Relaxed structures: BiGaO3

Films of BiGaO3 were cut with (001) or (100) faces. Each has the bulk's composition, and bare surfaces. Indices refer to the conventional cell of the ordered crystal (Pnma). The in-plane lattice was held at the bulk's, and all atoms relaxed.

BiGaO3 (Pnma), relaxed in PBEsol:
{"group": "Pnma", "cell": {"a": 5.587, "b": 7.727, "c": 5.4}, "sites": [["Bi", "4c", 0.0505, 0.25, 0.4915], ["Ga", "4a", 0, 0, 0], ["O", "4c", 0.0238, 0.75, 0.0877], ["O", "8d", 0.203, 0.5424, 0.6996]]}

BiGaO3 (Pnma), relaxed in r2SCAN+D3(BJ):
{"group": "Pnma", "cell": {"a": 5.552, "b": 7.719, "c": 5.393}, "sites": [["Bi", "4c", 0.0466, 0.25, 0.4929], ["Ga", "4a", 0, 0, 0], ["O", "4c", 0.0223, 0.75, 0.0856], ["O", "8d", 0.2041, 0.5414, 0.7008]]}

The (001) surface of BiGaO3 (Pnma), 10.8 Å film, relaxed in HSE06:
40
Lattice="5.5838 0 0 0 7.7221 0 0 0 23.2569" pbc="T T F"
O 1.291 4.189 6.459
O 1.291 7.394 6.459
Bi 0.199 1.931 6.578
Bi 5.525 5.792 6.759
O 2.123 1.931 7.351
Ga 2.602 0.015 7.761
Ga 2.602 3.846 7.761
O 4.517 0.476 7.874
O 4.517 3.385 7.874
O 3.006 5.792 8.174
O 0.149 5.792 8.854
O 1.696 0.198 9.418
O 1.696 3.663 9.418
Ga 5.443 3.918 9.475
Ga 5.443 7.665 9.475
Bi 2.596 5.792 10.316
O 5.403 1.931 10.537
Bi 3.098 1.931 10.588
O 4.113 4.218 10.701
O 4.113 7.365 10.701
O 1.321 4.218 12.556
O 1.321 7.365 12.556
Bi 0.306 1.931 12.669
O 2.611 1.931 12.72
Bi 5.388 5.792 12.94
O 4.488 0.198 13.839
O 4.488 3.663 13.839
Ga 2.651 3.918 13.782
Ga 2.651 7.665 13.782
O 2.94 5.792 14.402
O 0.214 5.792 15.083
O 1.725 0.476 15.383
O 1.725 3.385 15.383
Ga 5.393 0.015 15.496
Ga 5.393 3.846 15.496
O 4.915 1.931 15.906
Bi 2.733 5.792 16.497
Bi 2.991 1.931 16.679
O 4.083 4.189 16.798
O 4.083 7.394 16.798

The (001) surface of BiGaO3 (Pnma), 10.8 Å film, relaxed in PBEsol:
40
Lattice="5.5877 0 0 0 7.7266 0 0 0 23.2569" pbc="T T F"
O 1.273 4.174 6.518
O 1.273 7.416 6.518
Bi 0.237 1.932 6.63
Bi 5.476 5.795 6.911
O 2.187 1.932 7.401
Ga 2.615 0.004 7.796
Ga 2.615 3.86 7.796
O 4.529 0.437 7.929
O 4.529 3.426 7.929
O 3.041 5.795 8.193
O 0.184 5.795 9.027
O 1.723 0.209 9.473
O 1.723 3.655 9.473
Ga 5.439 3.87 9.575
Ga 5.439 7.72 9.575
O 5.381 1.932 10.423
Bi 2.556 5.795 10.388
Bi 3.007 1.932 10.606
O 4.12 4.202 10.835
O 4.12 7.388 10.835
O 1.326 4.202 12.422
O 1.326 7.388 12.422
Bi 0.213 1.932 12.651
O 2.587 1.932 12.834
Bi 5.35 5.795 12.869
Ga 2.645 3.87 13.681
Ga 2.645 7.72 13.681
O 4.516 0.209 13.784
O 4.516 3.655 13.784
O 2.978 5.795 14.23
O 0.247 5.795 15.063
O 1.735 0.437 15.328
O 1.735 3.426 15.328
Ga 5.409 0.004 15.461
Ga 5.409 3.86 15.461
O 4.981 1.932 15.855
Bi 2.682 5.795 16.346
Bi 3.031 1.932 16.627
O 4.067 4.174 16.739
O 4.067 7.416 16.739

The (001) surface of BiGaO3 (Pnma), 10.8 Å film, relaxed in r2SCAN:
40
Lattice="5.5741 0 0 0 7.7419 0 0 0 23.2569" pbc="T T F"
O 1.283 4.195 6.495
O 1.283 7.417 6.495
Bi 0.211 1.935 6.601
Bi 5.487 5.806 6.833
O 2.151 1.935 7.376
Ga 2.607 0.009 7.778
Ga 2.607 3.862 7.778
O 4.511 0.462 7.911
O 4.511 3.409 7.911
O 3.011 5.806 8.186
O 0.155 5.806 8.944
O 1.711 0.206 9.442
O 1.711 3.665 9.442
Ga 5.433 3.894 9.532
Ga 5.433 7.719 9.532
O 5.38 1.935 10.449
Bi 2.578 5.806 10.357
Bi 3.025 1.935 10.6
O 4.113 4.217 10.776
O 4.113 7.396 10.776
O 1.326 4.217 12.481
O 1.326 7.396 12.481
Bi 0.238 1.935 12.657
O 2.593 1.935 12.808
Bi 5.365 5.806 12.899
Ga 2.646 3.894 13.725
Ga 2.646 7.719 13.725
O 4.498 0.206 13.815
O 4.498 3.665 13.815
O 2.942 5.806 14.313
O 0.224 5.806 15.071
O 1.724 0.462 15.346
O 1.724 3.409 15.346
Ga 5.394 0.009 15.479
Ga 5.394 3.862 15.479
O 4.938 1.935 15.881
Bi 2.7 5.806 16.424
Bi 2.998 1.935 16.656
O 4.07 4.195 16.762
O 4.07 7.417 16.762

The (001) surface of BiGaO3 (Pnma), 10.8 Å film, relaxed in r2SCAN+D3(BJ):
40
Lattice="5.5533 0 0 0 7.7169 0 0 0 23.2569" pbc="T T F"
O 1.276 4.183 6.511
O 1.276 7.392 6.511
Bi 0.209 1.929 6.616
Bi 5.453 5.788 6.862
O 2.148 1.929 7.393
Ga 2.599 0.006 7.791
Ga 2.599 3.853 7.791
O 4.498 0.459 7.931
O 4.498 3.4 7.931
O 3.005 5.788 8.202
O 0.158 5.788 8.973
O 1.711 0.207 9.456
O 1.711 3.651 9.456
Ga 5.413 3.874 9.555
Ga 5.413 7.701 9.555
O 5.361 1.929 10.438
Bi 2.559 5.788 10.379
Bi 2.998 1.929 10.604
O 4.101 4.203 10.806
O 4.101 7.373 10.806
O 1.325 4.203 12.451
O 1.325 7.373 12.451
Bi 0.221 1.929 12.653
O 2.584 1.929 12.819
Bi 5.336 5.788 12.878
Ga 2.636 3.874 13.702
Ga 2.636 7.701 13.702
O 4.488 0.207 13.8
O 4.488 3.651 13.8
O 2.934 5.788 14.284
O 0.228 5.788 15.055
O 1.721 0.459 15.326
O 1.721 3.4 15.326
Ga 5.376 0.006 15.466
Ga 5.376 3.853 15.466
O 4.925 1.929 15.864
Bi 2.676 5.788 16.395
Bi 2.986 1.929 16.641
O 4.052 4.183 16.746
O 4.052 7.392 16.746

The (100) surface of BiGaO3 (Pnma), 8.4 Å film, relaxed in HSE06:
30
Lattice="7.7221 0 0 0 5.3888 0 0 0 20.8563" pbc="T T F"
O 4.045 4.433 6.648
O 7.538 4.433 6.648
Bi 1.931 0.007 6.999
O 5.792 2.265 7.411
Bi 5.792 0.092 7.718
Ga 3.99 2.932 7.748
Ga 7.593 2.932 7.748
O 1.931 3.43 7.782
O 0.438 1.202 8.468
O 3.423 1.202 8.468
O 4.137 3.777 9.468
O 7.446 3.777 9.468
Bi 1.931 2.674 9.982
O 5.792 0.477 10.218
Ga 0 0 10.428
Ga 3.861 0 10.428
O 1.931 4.912 10.638
Bi 5.792 2.715 10.875
O 0.276 1.612 11.389
O 3.585 1.612 11.389
O 4.299 4.187 12.388
O 7.284 4.187 12.388
O 5.792 1.959 13.074
Ga 0.129 2.457 13.109
Ga 3.732 2.457 13.109
Bi 1.931 5.297 13.138
O 1.931 3.124 13.446
Bi 5.792 5.382 13.857
O 0.184 0.955 14.209
O 3.677 0.955 14.209

The (100) surface of BiGaO3 (Pnma), 8.4 Å film, relaxed in PBEsol:
30
Lattice="7.7266 0 0 0 5.4003 0 0 0 20.8563" pbc="T T F"
O 4.037 4.412 6.646
O 7.553 4.412 6.646
Bi 1.932 5.364 7.027
O 5.795 2.238 7.413
Ga 3.988 2.898 7.749
Ga 7.602 2.898 7.749
Bi 5.795 0.049 7.76
O 1.932 3.342 7.751
O 0.425 1.159 8.531
O 3.439 1.159 8.531
O 4.158 3.775 9.454
O 7.432 3.775 9.454
Bi 1.932 2.643 10.007
O 5.795 0.475 10.222
Ga 0 0 10.428
Ga 3.863 0 10.428
O 1.932 4.925 10.634
Bi 5.795 2.757 10.849
O 0.294 1.625 11.402
O 3.569 1.625 11.402
O 4.288 4.241 12.325
O 7.302 4.241 12.325
O 5.795 2.058 13.105
Ga 0.125 2.503 13.108
Ga 3.739 2.503 13.108
Bi 1.932 5.352 13.096
O 1.932 3.162 13.444
Bi 5.795 0.036 13.829
O 0.173 0.988 14.21
O 3.69 0.988 14.21

The (100) surface of BiGaO3 (Pnma), 8.4 Å film, relaxed in r2SCAN:
30
Lattice="7.7419 0 0 0 5.4081 0 0 0 20.8563" pbc="T T F"
O 4.046 4.424 6.653
O 7.567 4.424 6.653
Bi 1.935 5.39 7.01
O 5.806 2.273 7.447
Bi 5.806 0.076 7.735
Ga 3.992 2.922 7.757
Ga 7.621 2.922 7.757
O 1.935 3.396 7.779
O 0.43 1.186 8.506
O 3.441 1.186 8.506
O 4.15 3.793 9.461
O 7.463 3.793 9.461
Bi 1.935 2.669 10.013
O 5.806 0.464 10.215
Ga 0 0 10.428
Ga 3.871 0 10.428
O 1.935 4.944 10.641
Bi 5.806 2.739 10.843
O 0.279 1.615 11.395
O 3.592 1.615 11.395
O 4.301 4.222 12.35
O 7.312 4.222 12.35
O 5.806 2.012 13.077
Ga 0.121 2.486 13.099
Ga 3.75 2.486 13.099
Bi 1.935 5.332 13.122
O 1.935 3.135 13.409
Bi 5.806 0.018 13.846
O 0.175 0.984 14.204
O 3.696 0.984 14.204

The (100) surface of BiGaO3 (Pnma), 8.4 Å film, relaxed in r2SCAN+D3(BJ):
30
Lattice="7.7169 0 0 0 5.3933 0 0 0 20.8563" pbc="T T F"
O 4.031 4.401 6.652
O 7.545 4.401 6.652
Bi 1.929 5.366 7.018
O 5.788 2.252 7.447
Bi 5.788 0.058 7.745
Ga 3.976 2.899 7.759
Ga 7.599 2.899 7.759
O 1.929 3.366 7.777
O 0.425 1.166 8.522
O 3.434 1.166 8.522
O 4.14 3.778 9.456
O 7.435 3.778 9.456
Bi 1.929 2.657 10.021
O 5.788 0.464 10.221
Ga 0 0 10.428
Ga 3.858 0 10.428
O 1.929 4.929 10.635
Bi 5.788 2.736 10.835
O 0.281 1.615 11.4
O 3.577 1.615 11.4
O 4.283 4.227 12.334
O 7.292 4.227 12.334
O 5.788 2.028 13.079
Ga 0.118 2.494 13.097
Ga 3.741 2.494 13.097
Bi 1.929 5.335 13.111
O 1.929 3.141 13.41
Bi 5.788 0.028 13.838
O 0.172 0.993 14.204
O 3.686 0.993 14.204
